Relaxed structures: ZnSiN2

In ZnSiN2, every N atom was replaced by P, As or Sb. Each began in the structure of ZnSiN2, and the atoms and the lattice relaxed within its symmetry.

ZnSiP2 (P3m1), relaxed in PBEsol (VASP):
{"group": "P3m1", "cell": {"a": 3.746, "c": 6.214}, "sites": [["P", "1a", 0, 0, 0.8723], ["P", "1c", "2/3", "1/3", 0.3705], ["Si", "1a", 0, 0, 0.5205], ["Zn", "1c", "2/3", "1/3", 0.9847]]}

ZnSiAs2 (P3m1), relaxed in PBEsol (VASP):
{"group": "P3m1", "cell": {"a": 3.928, "c": 6.48}, "sites": [["As", "1a", 0, 0, 0.8781], ["As", "1c", "2/3", "1/3", 0.3678], ["Si", "1a", 0, 0, 0.5217], ["Zn", "1c", "2/3", "1/3", 0.9804]]}
